Relaxed structures: NaMg2AlS4

In NaMg2AlS4, every S atom was replaced by Se or Te. Each began in the structure of NaMg2AlS4, and the atoms and the lattice relaxed within its symmetry.

NaMg2AlS4 (I-42m), relaxed in r2SCAN+D4 (VASP):
{"group": "I-42m", "cell": {"a": 5.968, "c": 10.024}, "sites": [["Al", "2b", 0, 0, 0.5], ["Mg", "4d", 0, 0.5, 0.25], ["Na", "2a", 0, 0, 0], ["S", "8i", 0.2188, 0.2188, 0.6276]]}

NaMg2AlSe4 (I-42m), relaxed in r2SCAN (VASP):
{"group": "I-42m", "cell": {"a": 6.245, "c": 10.775}, "sites": [["Al", "2b", 0, 0, 0.5], ["Mg", "4d", 0, 0.5, 0.25], ["Na", "2a", 0, 0, 0], ["Se", "8i", 0.2211, 0.2211, 0.6271]]}

NaMg2AlTe4 (I-42m), relaxed in r2SCAN+D4 (VASP):
{"group": "I-42m", "cell": {"a": 6.721, "c": 11.854}, "sites": [["Al", "2b", 0, 0, 0.5], ["Mg", "4d", 0, 0.5, 0.25], ["Na", "2a", 0, 0, 0], ["Te", "8i", 0.225, 0.225, 0.6266]]}

NaMg2AlSe4 (I-42m), held on the lattice of NaMg2AlS4, relaxed in r2SCAN (VASP):
{"group": "I-42m", "cell": {"a": 5.969, "c": 10.137}, "sites": [["Al", "2b", 0, 0, 0.5], ["Mg", "4d", 0, 0.5, 0.25], ["Na", "2a", 0, 0, 0], ["Se", "8i", 0.2279, 0.2279, 0.626]]}

NaMg2AlSe4 (I-42m), held on the lattice of NaMg2AlS4, relaxed in PBEsol (VASP):
{"group": "I-42m", "cell": {"a": 6.019, "c": 9.904}, "sites": [["Al", "2b", 0, 0, 0.5], ["Mg", "4d", 0, 0.5, 0.25], ["Na", "2a", 0, 0, 0], ["Se", "8i", 0.2285, 0.2285, 0.6263]]}
